Relaxed structures: AlBNAs

In AlBNAs, every Al atom was replaced by Ga or In. Each began in the structure of AlBNAs, and the atoms and the lattice relaxed within its symmetry.

GaBNAs (P3m1), unstable to distortion according to a learned potential, relaxed in rev-vdW-DF2 (VASP):
{"group": "P3m1", "cell": {"a": 2.655, "c": 9.324}, "sites": [["As", "1a", 0, 0, 0.4979], ["B", "1b", "1/3", "2/3", 0.1199], ["Ga", "1c", "2/3", "1/3", 0.7627], ["N", "1a", 0, 0, 0.1196]]}

InBNAs (P3m1), unstable to distortion according to a learned potential, relaxed in rev-vdW-DF2 (VASP):
{"group": "P3m1", "cell": {"a": 2.718, "c": 10.091}, "sites": [["As", "1a", 0, 0, 0.4797], ["B", "1b", "1/3", "2/3", 0.1261], ["In", "1c", "2/3", "1/3", 0.7688], ["N", "1a", 0, 0, 0.1254]]}

GaBNAs (P3m1), held on the lattice of AlBNAs, relaxed in rev-vdW-DF2 (VASP):
{"group": "P3m1", "cell": {"a": 2.645, "c": 9.216}, "sites": [["As", "1a", 0, 0, 0.4964], ["B", "1b", "1/3", "2/3", 0.1198], ["Ga", "1c", "2/3", "1/3", 0.7643], ["N", "1a", 0, 0, 0.1195]]}
